Relaxed structures: GaAl

The amount of Sn in GaAl was varied, by putting it in place of one Ga atom in cells of 32, 16 and 8 atoms. In each cell the atoms and the lattice relaxed.

Sn substituting for Ga in GaAl (R-3m), 6.25% Sn, relaxed in PBE (GPAW):
{"group": "R-3m", "cell": {"a": 11.735, "c": 14.364}, "sites": [["Al", "3b", 0, 0, 0.5], ["Al", "9d", 0, 0.5, 0.5], ["Al", "18g", 0, 0.2494, 0.5], ["Al", "18h", 0.0854, 0.1707, 0.171], ["Ga", "9e", 0, 0.5, 0], ["Ga", "18f", 0, 0.2562, 0], ["Ga", "18h", 0.0831, 0.1662, 0.6659], ["Sn", "3a", 0, 0, 0]]}

Sn substituting for Ga in GaAl (R-3m), 12.5% Sn, relaxed in PBE (GPAW):
{"group": "R-3m", "cell": {"a": 5.929, "c": 28.834}, "sites": [["Al", "6c", 0, 0, 0.25], ["Al", "18h", 0.0055, 0.5027, 0.7473], ["Ga", "3a", 0, 0, 0], ["Ga", "9d", 0, 0.5, 0.5], ["Ga", "9e", 0, 0.5, 0], ["Sn", "3b", 0, 0, 0.5]]}

Sn substituting for Ga in GaAl (R-3m), 25% Sn, relaxed in PBE (GPAW) (doubtful):
{"group": "R-3m", "cell": {"a": 6.029, "c": 14.519}, "sites": [["Al", "3a", 0, 0, 0], ["Al", "9e", 0, 0.5, 0], ["Ga", "9d", 0, 0.5, 0.5], ["Sn", "3b", 0, 0, 0.5]]}
